Relaxed structures: Hf3Ti2In3

In Hf3Ti2In3, every Ti atom was replaced by Sc, V, Cr or Zr. Each began in the structure of Hf3Ti2In3, and the atoms and the lattice relaxed within its symmetry.

Hf3Ti2In3 (Immm), relaxed in HSE03:
{"group": "Immm", "cell": {"a": 4.151, "b": 4.326, "c": 18.284}, "sites": [["Hf", "2a", 0, 0, 0], ["Hf", "4j", 0, 0.5, 0.1286], ["In", "2c", 0, 0, 0.5], ["In", "4j", 0, 0.5, 0.3658], ["Ti", "4i", 0, 0, 0.2488]]}

Hf3Sc2In3 (Immm), relaxed in PBEsol:
{"group": "Immm", "cell": {"a": 4.288, "b": 4.32, "c": 18.424}, "sites": [["Hf", "2a", 0, 0, 0], ["Hf", "4j", 0, 0.5, 0.1195], ["In", "2c", 0, 0, 0.5], ["In", "4j", 0, 0.5, 0.3722], ["Sc", "4i", 0, 0, 0.2466]]}

Hf3Sc2In3 (Immm), relaxed in HSE03:
{"group": "Immm", "cell": {"a": 4.305, "b": 4.386, "c": 18.774}, "sites": [["Hf", "2a", 0, 0, 0], ["Hf", "4j", 0, 0.5, 0.1193], ["In", "2c", 0, 0, 0.5], ["In", "4j", 0, 0.5, 0.3721], ["Sc", "4i", 0, 0, 0.2468]]}

Hf3V2In3 (Immm), unstable to distortion according to a learned potential, relaxed in PBEsol:
{"group": "Immm", "cell": {"a": 4.165, "b": 4.19, "c": 17.358}, "sites": [["Hf", "2a", 0, 0, 0], ["Hf", "4j", 0, 0.5, 0.1338], ["In", "2c", 0, 0, 0.5], ["In", "4j", 0, 0.5, 0.3618], ["V", "4i", 0, 0, 0.248]]}

Hf3V2In3 (Immm), unstable to distortion according to a learned potential, relaxed in HSE03:
{"group": "Immm", "cell": {"a": 4.046, "b": 4.316, "c": 17.863}, "sites": [["Hf", "2a", 0, 0, 0], ["Hf", "4j", 0, 0.5, 0.133], ["In", "2c", 0, 0, 0.5], ["In", "4j", 0, 0.5, 0.3603], ["V", "4i", 0, 0, 0.2496]]}

Hf3Cr2In3 (Immm), spin-polarized, not the ground state, relaxed in PBEsol:
{"group": "Immm", "cell": {"a": 4.288, "b": 4.34, "c": 16.083}, "sites": [["Cr", "4i", 0, 0, 0.2465], ["Hf", "2a", 0, 0, 0], ["Hf", "4j", 0, 0.5, 0.1409], ["In", "2c", 0, 0, 0.5], ["In", "4j", 0, 0.5, 0.357]]}

Hf3Cr2In3 (Immm), spin-polarized, not the ground state, relaxed in HSE03:
{"group": "Immm", "cell": {"a": 4.272, "b": 4.37, "c": 17.42}, "sites": [["Cr", "4i", 0, 0, 0.2484], ["Hf", "2a", 0, 0, 0], ["Hf", "4j", 0, 0.5, 0.1292], ["In", "2c", 0, 0, 0.5], ["In", "4j", 0, 0.5, 0.3617]]}

Hf3Zr2In3 (Immm), relaxed in PBEsol:
{"group": "Immm", "cell": {"a": 4.305, "b": 4.316, "c": 18.306}, "sites": [["Hf", "2a", 0, 0, 0], ["Hf", "4j", 0, 0.5, 0.1218], ["In", "2c", 0, 0, 0.5], ["In", "4j", 0, 0.5, 0.3733], ["Zr", "4i", 0, 0, 0.2479]]}

Hf3Zr2In3 (Immm), relaxed in HSE06:
{"group": "Immm", "cell": {"a": 4.322, "b": 4.378, "c": 18.592}, "sites": [["Hf", "2a", 0, 0, 0], ["Hf", "4j", 0, 0.5, 0.1226], ["In", "2c", 0, 0, 0.5], ["In", "4j", 0, 0.5, 0.373], ["Zr", "4i", 0, 0, 0.248]]}

Hf3Zr2In3 (Immm), relaxed in HSE03:
{"group": "Immm", "cell": {"a": 4.331, "b": 4.378, "c": 18.589}, "sites": [["Hf", "2a", 0, 0, 0], ["Hf", "4j", 0, 0.5, 0.1224], ["In", "2c", 0, 0, 0.5], ["In", "4j", 0, 0.5, 0.373], ["Zr", "4i", 0, 0, 0.248]]}

Hf3Zr2In3 (Immm), held on the lattice of Hf3Ti2In3, relaxed in r2SCAN:
{"group": "Immm", "cell": {"a": 4.161, "b": 4.311, "c": 18.189}, "sites": [["Hf", "2a", 0, 0, 0], ["Hf", "4j", 0, 0.5, 0.1218], ["In", "2c", 0, 0, 0.5], ["In", "4j", 0, 0.5, 0.3738], ["Zr", "4i", 0, 0, 0.2481]]}

Hf3Zr2In3 (Immm), held on the lattice of Hf3Ti2In3, relaxed in PBEsol:
{"group": "Immm", "cell": {"a": 4.14, "b": 4.273, "c": 17.96}, "sites": [["Hf", "2a", 0, 0, 0], ["Hf", "4j", 0, 0.5, 0.1222], ["In", "2c", 0, 0, 0.5], ["In", "4j", 0, 0.5, 0.3738], ["Zr", "4i", 0, 0, 0.2481]]}

Hf3Zr2In3 (Immm), held on the lattice of Hf3Ti2In3, relaxed in HSE03:
{"group": "Immm", "cell": {"a": 4.15, "b": 4.328, "c": 18.28}, "sites": [["Hf", "2a", 0, 0, 0], ["Hf", "4j", 0, 0.5, 0.1226], ["In", "2c", 0, 0, 0.5], ["In", "4j", 0, 0.5, 0.3734], ["Zr", "4i", 0, 0, 0.2482]]}
